Relaxed structures: In2GaAlO6

In In2GaAlO6, one In atom in 6 was replaced by Cd, Sn or Pb. All runs used one cell of 30 atoms, in which the atoms and the lattice relaxed.

Pb substituting for In in In2GaAlO6 (P-6m2), 1 in 6, spin-polarized, relaxed in PBEsol (VASP):
{"group": "P31m", "cell": {"a": 5.744, "c": 12.065}, "sites": [["Al", "3c", 0, 0.6643, 0.0032], ["Ga", "3c", 0, 0.3352, 0.4966], ["In", "1a", 0, 0, 0.2448], ["In", "2b", "1/3", "2/3", 0.2465], ["In", "2b", "1/3", "2/3", 0.7548], ["O", "1a", 0, 0, 0.5048], ["O", "1a", 0, 0, 0.9989], ["O", "2b", "1/3", "2/3", 0.0051], ["O", "2b", "1/3", "2/3", 0.4937], ["O", "3c", 0, 0.3305, 0.3338], ["O", "3c", 0, 0.3549, 0.6604], ["O", "3c", 0, 0.6483, 0.8478], ["O", "3c", 0, 0.6674, 0.158], ["Pb", "1a", 0, 0, 0.7516]]}
